Relaxed structures: ScCu3Ga2

Films of ScCu3Ga2 with (10-10) faces were cut to different thicknesses. Each has the bulk's composition, and bare surfaces. Indices refer to the conventional cell of the ordered crystal (P63/mmc). The in-plane lattice was held at the bulk's, and all atoms relaxed.

The (10-10) surface of ScCu3Ga2 (P63/mmc), 3.6 Å film, relaxed in r2SCAN:
12
Lattice="4.1332 0 0 0 11.6979 0 0 0 15.3852" pbc="T T F"
Ga 0 6.693 6.502
Ga 0 10.854 6.502
Cu 0 1.707 6.658
Cu 0 4.142 6.658
Sc 2.067 8.773 7.249
Cu 2.067 0 7.693
Cu 2.067 5.849 7.693
Sc 2.067 2.924 8.136
Cu 0 7.556 8.727
Cu 0 9.991 8.727
Ga 0 0.844 8.883
Ga 0 5.005 8.883

The (10-10) surface of ScCu3Ga2 (P63/mmc), 3.6 Å film, relaxed in PBEsol:
12
Lattice="4.1315 0 0 0 11.5003 0 0 0 15.3852" pbc="T T F"
Ga 0 6.604 6.479
Ga 0 10.647 6.479
Cu 0 1.663 6.654
Cu 0 4.088 6.654
Sc 2.066 8.625 7.296
Cu 2.066 0 7.693
Cu 2.066 5.75 7.693
Sc 2.066 2.875 8.089
Cu 0 7.413 8.731
Cu 0 9.838 8.731
Ga 0 0.854 8.906
Ga 0 4.897 8.906

The (10-10) surface of ScCu3Ga2 (P63/mmc), 7.2 Å film, relaxed in r2SCAN:
24
Lattice="4.1332 0 0 0 11.6979 0 0 0 18.963" pbc="T T F"
Cu 0 1.659 6.512
Cu 0 4.19 6.512
Ga 0 6.646 6.64
Ga 0 10.9 6.64
Sc 2.067 8.773 7.546
Sc 2.067 2.924 7.64
Cu 2.067 0.07 7.667
Cu 2.067 5.779 7.667
Ga 0 1.027 8.929
Ga 0 4.822 8.929
Cu 0 7.507 8.916
Cu 0 10.04 8.916
Cu 2.067 1.658 10.047
Cu 2.067 4.191 10.047
Ga 2.067 6.876 10.034
Ga 2.067 10.671 10.034
Cu 0 5.919 11.295
Sc 0 8.773 11.323
Cu 0 11.628 11.295
Sc 0 2.924 11.417
Ga 2.067 0.797 12.323
Ga 2.067 5.052 12.323
Cu 2.067 7.508 12.451
Cu 2.067 10.039 12.451

The (10-10) surface of ScCu3Ga2 (P63/mmc), 7.2 Å film, relaxed in PBEsol:
24
Lattice="4.1315 0 0 0 11.5003 0 0 0 18.963" pbc="T T F"
Cu 0 1.617 6.508
Cu 0 4.133 6.508
Ga 0 6.585 6.618
Ga 0 10.665 6.618
Sc 2.066 8.625 7.537
Sc 2.066 2.875 7.632
Cu 2.066 0.04 7.695
Cu 2.066 5.711 7.695
Ga 0 1.062 8.915
Ga 0 4.688 8.915
Cu 0 7.362 8.921
Cu 0 9.888 8.921
Cu 2.066 1.612 10.042
Cu 2.066 4.138 10.042
Ga 2.066 6.812 10.048
Ga 2.066 10.438 10.048
Cu 0 5.79 11.268
Sc 0 8.625 11.331
Cu 0 11.461 11.268
Sc 0 2.875 11.426
Ga 2.066 0.835 12.345
Ga 2.066 4.915 12.345
Cu 2.066 7.367 12.455
Cu 2.066 9.883 12.455

The (10-10) surface of ScCu3Ga2 (P63/mmc), 10.7 Å film, relaxed in r2SCAN:
36
Lattice="4.1332 0 0 0 11.6979 0 0 0 22.5408" pbc="T T F"
Cu 0 1.674 6.547
Cu 0 4.175 6.547
Ga 0 6.656 6.509
Ga 0 10.891 6.509
Sc 2.067 8.773 7.334
Cu 2.067 5.861 7.711
Cu 2.067 11.685 7.711
Sc 2.067 2.924 7.77
Cu 0 7.519 8.818
Cu 0 10.028 8.818
Ga 0 0.941 8.895
Ga 0 4.908 8.895
Ga 2.067 7.023 9.999
Ga 2.067 10.523 9.999
Cu 2.067 1.512 10.109
Cu 2.067 4.337 10.109
Sc 0 2.924 11.195
Cu 0 0 11.27
Cu 0 5.849 11.27
Sc 0 8.773 11.346
Cu 2.067 7.361 12.432
Cu 2.067 10.186 12.432
Ga 2.067 1.174 12.541
Ga 2.067 4.674 12.541
Ga 0 6.79 13.646
Ga 0 10.757 13.646
Cu 0 1.67 13.723
Cu 0 4.179 13.723
Cu 2.067 0.012 14.83
Cu 2.067 5.836 14.83
Sc 2.067 8.773 14.771
Sc 2.067 2.924 15.207
Ga 0 0.807 16.032
Ga 0 5.042 16.032
Cu 0 7.523 15.994
Cu 0 10.024 15.994

The (10-10) surface of ScCu3Ga2 (P63/mmc), 10.7 Å film, relaxed in PBEsol:
36
Lattice="4.1315 0 0 0 11.5003 0 0 0 22.5408" pbc="T T F"
Cu 0 1.635 6.543
Cu 0 4.115 6.543
Ga 0 6.576 6.509
Ga 0 10.674 6.509
Sc 2.066 8.625 7.37
Cu 2.066 5.767 7.735
Cu 2.066 11.484 7.735
Sc 2.066 2.875 7.753
Cu 0 7.378 8.833
Cu 0 9.873 8.833
Ga 0 0.968 8.896
Ga 0 4.782 8.896
Ga 2.066 6.945 10.016
Ga 2.066 10.305 10.016
Cu 2.066 1.492 10.1
Cu 2.066 4.258 10.1
Sc 0 2.875 11.194
Cu 0 0 11.27
Cu 0 5.75 11.27
Sc 0 8.625 11.347
Cu 2.066 7.242 12.441
Cu 2.066 10.008 12.441
Ga 2.066 1.195 12.524
Ga 2.066 4.555 12.524
Ga 0 6.718 13.644
Ga 0 10.532 13.644
Cu 0 1.627 13.708
Cu 0 4.123 13.708
Cu 2.066 0.017 14.805
Cu 2.066 5.734 14.805
Sc 2.066 8.625 14.788
Sc 2.066 2.875 15.171
Ga 0 0.826 16.032
Ga 0 4.924 16.032
Cu 0 7.385 15.998
Cu 0 9.865 15.998
